Crystal record: Ca2ZrVO6 (P-1)

The starting structure is that of Sr2ZrMnO6 (Fm-3m), with Mn replaced by V, and Sr replaced by Ca.

Method
VASP relaxed the atoms and the lattice in PBE+U, with PBE PAW potentials (O, Ca_pv, V_pv, Zr_sv), a 520 eV cutoff, Gaussian smearing of 0.05 eV, U = 3.25 eV on V d and 5×5×5 k-points along the computed cell's own vectors. r2SCAN was run once at that geometry, with no U, from the same starting spins. The spins are collinear and spin–orbit coupling is left out, so no moment has an orbital part. An atom's moment is the part within a sphere round it, so the atoms' moments needn't add up to the cell's. In a test, such moments on V to Ni lay typically 0.2 to 0.4 μB from measured ordered moments. In a test, a search of spin orders like the one below ended with antiparallel spins for three in four known antiferromagnets, and with parallel ones for seven in eight ferromagnets.

Computing times, on virtual CPUs of a shared Intel Xeon server
Method | k-points | Work | Runs | Total CPU time
PBE+U (VASP) | 5×5×5 | 1 cell of 20 atoms, relaxed | 51 | 67 h
r2SCAN (VASP) | 5×5×5 | 1 cell of 20 atoms, fixed geometry | 1 | 2.7 h
A total includes any relaxation, mostly from another method's geometry, and further runs for band edges, spin states, other properties or references, whose cells and meshes can differ.

The PBE+U formation energy is against the pure elements, each relaxed by the same method but with no U on V. It includes the fitted corrections of Wang et al. (2021) that the Materials Project uses: −0.687 eV for each O and −1.700 eV for each V. In a test on known compounds, such values lay typically 0.05 eV per atom from measured enthalpies, and over 0.18 in one case of ten. It doesn't show whether the crystal is stable against other compounds.

Results
Property | Method and value
Net spin moment of the 20-atom cell | PBE+U gives 0.00 μB, r2SCAN gives 0.00 μB
Formation energy | PBE+U gives −3.318 eV/atom
Volume | PBE+U gives 12.30 Å³ per atom

In PBE+U the state given has antiparallel spins that cancel, and a gap at the computed k-points. Its spins started with sizes of 3 μB on V. The cell was doubled to hold this order. The crystal was first relaxed from a start with parallel spins, and two other patterns of signs were then tried at that geometry. The lower lay 49 meV per atom of V below the first state, so it was relaxed in its turn and was taken further. The first had parallel spins, with a net moment of 2.00 μB for this cell. An order that wasn't tried may lie lower. While the symmetry was kept, the lowest of these states had partly filled d levels and no gap. So it was relaxed again with no symmetry, which lets the d orbitals fill otherwise. That lowered it by 123 meV per atom, and gave the structure and values here. The orders weren't compared again. Any distortions of under 0.02 Å were then averaged out. The crystal started in the space group Fm-3m and ended in P-1. That change may belong to this one state at 0 K, and need not be seen in a sample.

Structure
The crystal is triclinic (P-1). Its 20-atom cell in extended XYZ format, in Å:
20
Lattice="-3.9509 3.9981 0.0018 0.0264 -3.9735 -3.9061 -3.9545 -4.0007 7.8636" pbc="T T T"
O -3.899 -1.963 3.523
O -3.516 -3.643 6.019
O -5.81 -0.008 3.503
O -3.914 -6.035 4.374
O -4.322 -4.385 1.944
O -5.946 -4.004 4.417
O -3.962 2.043 -0.43
O -3.554 0.393 2
O -1.93 0.012 -0.473
O -3.977 -2.029 0.421
O -4.359 -0.349 -2.075
O -2.065 -3.984 0.441
Ca -5.82 -1.918 1.977
Ca -6.01 -2.072 5.917
Ca -1.866 -1.92 -1.973
Ca -2.056 -2.074 1.967
V -7.904 -0.011 7.858
V -3.951 -0.009 3.925
Zr -3.956 -4.006 3.936
Zr -3.92 0.014 0.008

Spin moments in μB, in the same order of atoms:
PBE+U: 0.00 −0.03 0.03 0.00 0.00 0.00 0.00 0.00 0.00 0.00 −0.03 0.03 0.00 0.00 0.00 0.00 0.99 −0.99 0.00 0.00
r2SCAN: −0.01 −0.03 0.03 0.01 −0.01 0.01 0.01 −0.01 0.01 −0.01 −0.03 0.03 0.00 0.00 0.00 0.00 0.96 −0.96 0.00 0.00